Relaxed structures: Pb3CdSSe3

In Pb3CdSSe3, every Cd atom was replaced by Be, Zn or Hg. Each began in the structure of Pb3CdSSe3, and the atoms and the lattice relaxed within its symmetry.

Pb3CdSSe3 (Cm), relaxed in HSE06 (our DFT code):
{"group": "Cm", "cell": {"a": 14.035, "b": 4.256, "c": 7.379, "beta": 100.64}, "sites": [["Cd", "2a", 0.2561, 0.5, 0.2431], ["Pb", "2a", 0.2504, 0, 0.7541], ["Pb", "2a", 0.4973, 0.5, 0.0083], ["Pb", "2a", 0.4989, 0, 0.4847], ["S", "2a", 0.3656, 0, 0.1412], ["Se", "2a", 0.1269, 0.5, 0.8999], ["Se", "2a", 0.1352, 0, 0.3644], ["Se", "2a", 0.3696, 0.5, 0.6044]]}

Pb3CdSSe3 (Cm), relaxed in PBEsol (our DFT code):
{"group": "Cm", "cell": {"a": 13.869, "b": 4.205, "c": 7.283, "beta": 100.35}, "sites": [["Cd", "2a", 0.2555, 0.5, 0.2434], ["Pb", "2a", 0.0021, 0.5, 0.4889], ["Pb", "2a", 0.2503, 0, 0.7558], ["Pb", "2a", 0.4934, 0.5, 0.0075], ["S", "2a", 0.3642, 0, 0.1403], ["Se", "2a", 0.1252, 0.5, 0.8964], ["Se", "2a", 0.1379, 0, 0.3623], ["Se", "2a", 0.3713, 0.5, 0.6053]]}

Pb3CdSSe3 (Cm), relaxed in r2SCAN (our DFT code):
{"group": "Cm", "cell": {"a": 14.039, "b": 4.256, "c": 7.386, "beta": 100.61}, "sites": [["Cd", "2a", 0.2555, 0.5, 0.2437], ["Pb", "2a", 0.2505, 0, 0.7546], ["Pb", "2a", 0.4963, 0.5, 0.0082], ["Pb", "2a", 0.4996, 0, 0.4858], ["S", "2a", 0.3652, 0, 0.141], ["Se", "2a", 0.1267, 0.5, 0.8989], ["Se", "2a", 0.136, 0, 0.3635], ["Se", "2a", 0.3702, 0.5, 0.6042]]}

Pb3CdSSe3 (Cm), relaxed in SG4 (VASP):
{"group": "Cm", "cell": {"a": 13.84, "b": 4.198, "c": 7.267, "beta": 100.28}, "sites": [["Cd", "2a", 0.2556, 0.5, 0.2433], ["Pb", "2a", 0.0026, 0.5, 0.4893], ["Pb", "2a", 0.2503, 0, 0.7562], ["Pb", "2a", 0.4927, 0.5, 0.0076], ["S", "2a", 0.3643, 0, 0.14], ["Se", "2a", 0.1247, 0.5, 0.8956], ["Se", "2a", 0.1382, 0, 0.3622], ["Se", "2a", 0.3716, 0.5, 0.6059]]}

Pb3CdSSe3 (Cm), relaxed in LDA (CP2K):
{"group": "Cm", "cell": {"a": 13.69, "b": 4.155, "c": 7.18, "beta": 100.16}, "sites": [["Cd", "2a", 0.2553, 0.5, 0.2433], ["Pb", "2a", 0.002, 0.5, 0.4895], ["Pb", "2a", 0.2506, 0, 0.7554], ["Pb", "2a", 0.4941, 0.5, 0.0062], ["S", "2a", 0.3649, 0, 0.1388], ["Se", "2a", 0.1245, 0.5, 0.8934], ["Se", "2a", 0.1368, 0, 0.3645], ["Se", "2a", 0.3718, 0.5, 0.6088]]}

Pb3BeSSe3 (Cm), relaxed in PBEsol (our DFT code):
{"group": "Cm", "cell": {"a": 15.881, "b": 3.99, "c": 6.992, "beta": 106.94}, "sites": [["Be", "2a", 0.3016, 0.5, 0.2016], ["Pb", "2a", 0.0412, 0, 0.9983], ["Pb", "2a", 0.2476, 0, 0.7167], ["Pb", "2a", 0.4762, 0, 0.52], ["S", "2a", 0.3593, 0, 0.1471], ["Se", "2a", 0.0811, 0, 0.4063], ["Se", "2a", 0.1658, 0.5, 0.9783], ["Se", "2a", 0.3272, 0.5, 0.5317]]}

Pb3BeSSe3 (Cm), relaxed in r2SCAN (our DFT code):
{"group": "Cm", "cell": {"a": 16.167, "b": 4.025, "c": 7.16, "beta": 107.24}, "sites": [["Be", "2a", 0.3003, 0.5, 0.2043], ["Pb", "2a", 0.0461, 0, 0.0056], ["Pb", "2a", 0.248, 0, 0.7092], ["Pb", "2a", 0.4751, 0, 0.5097], ["S", "2a", 0.358, 0, 0.1506], ["Se", "2a", 0.0812, 0, 0.4064], ["Se", "2a", 0.1666, 0.5, 0.985], ["Se", "2a", 0.3248, 0.5, 0.529]]}

Pb3BeSSe3 (Cm), relaxed in SG4 (VASP):
{"group": "Cm", "cell": {"a": 15.74, "b": 3.976, "c": 6.971, "beta": 106.69}, "sites": [["Be", "2a", 0.3031, 0.5, 0.1985], ["Pb", "2a", 0.0385, 0, 0.9985], ["Pb", "2a", 0.2471, 0, 0.7193], ["Pb", "2a", 0.476, 0, 0.525], ["S", "2a", 0.3621, 0, 0.1461], ["Se", "2a", 0.0814, 0, 0.4071], ["Se", "2a", 0.1656, 0.5, 0.9775], ["Se", "2a", 0.3262, 0.5, 0.5279]]}

Pb3BeSSe3 (Cm), relaxed in HISS (our DFT code):
{"group": "Cm", "cell": {"a": 16.156, "b": 3.997, "c": 7.159, "beta": 107.54}, "sites": [["Be", "2a", 0.3002, 0.5, 0.2064], ["Pb", "2a", 0.0481, 0, 0.0055], ["Pb", "2a", 0.2475, 0, 0.7054], ["Pb", "2a", 0.4751, 0, 0.5066], ["S", "2a", 0.3576, 0, 0.1547], ["Se", "2a", 0.0805, 0, 0.4039], ["Se", "2a", 0.1668, 0.5, 0.9871], ["Se", "2a", 0.3241, 0.5, 0.5303]]}

Pb3ZnSSe3 (Cm), relaxed in PBEsol (our DFT code):
{"group": "Cm", "cell": {"a": 15.228, "b": 4.15, "c": 7.076, "beta": 105.21}, "sites": [["Pb", "2a", 0.0212, 0, 0.9987], ["Pb", "2a", 0.2485, 0, 0.7305], ["Pb", "2a", 0.487, 0, 0.5143], ["S", "2a", 0.37, 0, 0.1377], ["Se", "2a", 0.0908, 0, 0.3985], ["Se", "2a", 0.148, 0.5, 0.9551], ["Se", "2a", 0.3362, 0.5, 0.5628], ["Zn", "2a", 0.2983, 0.5, 0.2024]]}

Pb3ZnSSe3 (Cm), relaxed in r2SCAN (our DFT code):
{"group": "Cm", "cell": {"a": 15.736, "b": 4.178, "c": 7.207, "beta": 105.8}, "sites": [["Pb", "2a", 0.0317, 0, 0.0054], ["Pb", "2a", 0.2486, 0, 0.7209], ["Pb", "2a", 0.482, 0, 0.5063], ["S", "2a", 0.3682, 0, 0.1404], ["Se", "2a", 0.0868, 0, 0.4037], ["Se", "2a", 0.1514, 0.5, 0.9634], ["Se", "2a", 0.3323, 0.5, 0.5579], ["Zn", "2a", 0.299, 0.5, 0.202]]}

Pb3ZnSSe3 (Cm), relaxed in SG4 (VASP):
{"group": "Cm", "cell": {"a": 15.094, "b": 4.145, "c": 7.044, "beta": 104.85}, "sites": [["Pb", "2a", 0.0174, 0, 0.9965], ["Pb", "2a", 0.2476, 0, 0.7337], ["Pb", "2a", 0.4885, 0, 0.5164], ["S", "2a", 0.3714, 0, 0.137], ["Se", "2a", 0.0925, 0, 0.3956], ["Se", "2a", 0.1473, 0.5, 0.9541], ["Se", "2a", 0.337, 0.5, 0.564], ["Zn", "2a", 0.2985, 0.5, 0.2027]]}

Pb3ZnSSe3 (Cm), relaxed in HISS (our DFT code):
{"group": "Cm", "cell": {"a": 15.749, "b": 4.157, "c": 7.197, "beta": 105.91}, "sites": [["Pb", "2a", 0.0341, 0, 0.0069], ["Pb", "2a", 0.2482, 0, 0.7175], ["Pb", "2a", 0.4811, 0, 0.5031], ["S", "2a", 0.3688, 0, 0.1428], ["Se", "2a", 0.0857, 0, 0.4036], ["Se", "2a", 0.1516, 0.5, 0.9651], ["Se", "2a", 0.3314, 0.5, 0.5587], ["Zn", "2a", 0.2991, 0.5, 0.2023]]}

Pb3HgSSe3 (Cm), relaxed in PBEsol (our DFT code):
{"group": "Cm", "cell": {"a": 14.966, "b": 4.311, "c": 7.07, "beta": 103.37}, "sites": [["Hg", "2a", 0.2764, 0, 0.7264], ["Pb", "2a", 0.0001, 0, 0.003], ["Pb", "2a", 0.0109, 0.5, 0.5128], ["Pb", "2a", 0.244, 0.5, 0.2272], ["S", "2a", 0.0968, 0.5, 0.8932], ["Se", "2a", 0.139, 0, 0.4283], ["Se", "2a", 0.3509, 0, 0.0936], ["Se", "2a", 0.382, 0.5, 0.6156]]}

Pb3HgSSe3 (Cm), relaxed in r2SCAN (our DFT code):
{"group": "Cm", "cell": {"a": 15.428, "b": 4.386, "c": 7.121, "beta": 103.56}, "sites": [["Hg", "2a", 0.2415, 0.5, 0.2578], ["Pb", "2a", 0.0026, 0, 0.0056], ["Pb", "2a", 0.2543, 0, 0.7653], ["Pb", "2a", 0.4908, 0, 0.4812], ["S", "2a", 0.403, 0, 0.1027], ["Se", "2a", 0.1065, 0, 0.3925], ["Se", "2a", 0.1496, 0.5, 0.9191], ["Se", "2a", 0.3517, 0.5, 0.5759]]}

Pb3HgSSe3 (Cm), relaxed in SG4 (VASP):
{"group": "Cm", "cell": {"a": 14.995, "b": 4.303, "c": 7.028, "beta": 103.25}, "sites": [["Hg", "2a", 0.2789, 0, 0.725], ["Pb", "2a", 0.0111, 0.5, 0.5112], ["Pb", "2a", 0.2427, 0.5, 0.2267], ["Pb", "2a", 0.4991, 0.5, 0.0053], ["S", "2a", 0.0953, 0.5, 0.8936], ["Se", "2a", 0.1392, 0, 0.4286], ["Se", "2a", 0.3509, 0, 0.096], ["Se", "2a", 0.3828, 0.5, 0.6135]]}

Pb3HgSSe3 (Cm), relaxed in HISS (our DFT code):
{"group": "Cm", "cell": {"a": 15.437, "b": 4.377, "c": 7.098, "beta": 103.76}, "sites": [["Hg", "2a", 0.2409, 0.5, 0.2589], ["Pb", "2a", 0.0045, 0, 0.0066], ["Pb", "2a", 0.2547, 0, 0.7658], ["Pb", "2a", 0.4893, 0, 0.4781], ["S", "2a", 0.4053, 0, 0.1], ["Se", "2a", 0.1042, 0, 0.394], ["Se", "2a", 0.1511, 0.5, 0.9213], ["Se", "2a", 0.3499, 0.5, 0.5754]]}

Pb3HgSSe3 (Cm), relaxed in LDA (CP2K):
{"group": "Cm", "cell": {"a": 14.455, "b": 4.227, "c": 7.049, "beta": 102.95}, "sites": [["Hg", "2a", 0.27, 0, 0.7339], ["Pb", "2a", 0.0064, 0, 0.9959], ["Pb", "2a", 0.0069, 0.5, 0.5102], ["Pb", "2a", 0.2472, 0.5, 0.2314], ["S", "2a", 0.1053, 0.5, 0.8828], ["Se", "2a", 0.1331, 0, 0.4218], ["Se", "2a", 0.3549, 0, 0.1012], ["Se", "2a", 0.3763, 0.5, 0.6227]]}

Pb3ZnSSe3 (Cm), held on the lattice of Pb3CdSSe3, relaxed in HSE06 (our DFT code):
{"group": "Cm", "cell": {"a": 14.032, "b": 4.255, "c": 7.377, "beta": 100.62}, "sites": [["Pb", "2a", 0.0125, 0, 0.0154], ["Pb", "2a", 0.247, 0, 0.7324], ["Pb", "2a", 0.4928, 0, 0.4891], ["S", "2a", 0.3656, 0, 0.1495], ["Se", "2a", 0.1107, 0, 0.3797], ["Se", "2a", 0.1439, 0.5, 0.9527], ["Se", "2a", 0.3407, 0.5, 0.5635], ["Zn", "2a", 0.2868, 0.5, 0.2177]]}

Pb3ZnSSe3 (Cm), held on the lattice of Pb3CdSSe3, relaxed in PBEsol (our DFT code):
{"group": "Cm", "cell": {"a": 13.869, "b": 4.205, "c": 7.283, "beta": 100.35}, "sites": [["Pb", "2a", 0.0001, 0.5, 0.4894], ["Pb", "2a", 0.0027, 0, 0.0098], ["Pb", "2a", 0.248, 0, 0.7421], ["S", "2a", 0.3608, 0, 0.1491], ["Se", "2a", 0.1208, 0, 0.3692], ["Se", "2a", 0.1389, 0.5, 0.9444], ["Se", "2a", 0.3486, 0.5, 0.5713], ["Zn", "2a", 0.2802, 0.5, 0.2245]]}

Pb3ZnSSe3 (Cm), held on the lattice of Pb3CdSSe3, relaxed in r2SCAN (our DFT code):
{"group": "Cm", "cell": {"a": 14.036, "b": 4.255, "c": 7.386, "beta": 100.6}, "sites": [["Pb", "2a", 0.0118, 0, 0.0142], ["Pb", "2a", 0.247, 0, 0.7321], ["Pb", "2a", 0.4937, 0, 0.4917], ["S", "2a", 0.3651, 0, 0.1508], ["Se", "2a", 0.1106, 0, 0.3787], ["Se", "2a", 0.1445, 0.5, 0.9543], ["Se", "2a", 0.34, 0.5, 0.5611], ["Zn", "2a", 0.2872, 0.5, 0.2171]]}

Pb3ZnSSe3 (Cm), held on the lattice of Pb3CdSSe3, relaxed in SG4 (VASP):
{"group": "Cm", "cell": {"a": 13.839, "b": 4.198, "c": 7.267, "beta": 100.28}, "sites": [["Pb", "2a", 0.0021, 0.5, 0.4884], ["Pb", "2a", 0.2481, 0, 0.7447], ["Pb", "2a", 0.4995, 0.5, 0.009], ["S", "2a", 0.3595, 0, 0.15], ["Se", "2a", 0.1252, 0, 0.365], ["Se", "2a", 0.1368, 0.5, 0.9402], ["Se", "2a", 0.352, 0.5, 0.5747], ["Zn", "2a", 0.2767, 0.5, 0.228]]}

Pb3ZnSSe3 (Cm), held on the lattice of Pb3CdSSe3, relaxed in HISS (our DFT code):
{"group": "Cm", "cell": {"a": 13.994, "b": 4.241, "c": 7.36, "beta": 100.75}, "sites": [["Pb", "2a", 0.015, 0, 0.0155], ["Pb", "2a", 0.2469, 0, 0.7283], ["Pb", "2a", 0.4914, 0, 0.4907], ["S", "2a", 0.3671, 0, 0.1524], ["Se", "2a", 0.1079, 0, 0.3816], ["Se", "2a", 0.1451, 0.5, 0.9553], ["Se", "2a", 0.3383, 0.5, 0.5606], ["Zn", "2a", 0.2883, 0.5, 0.2155]]}
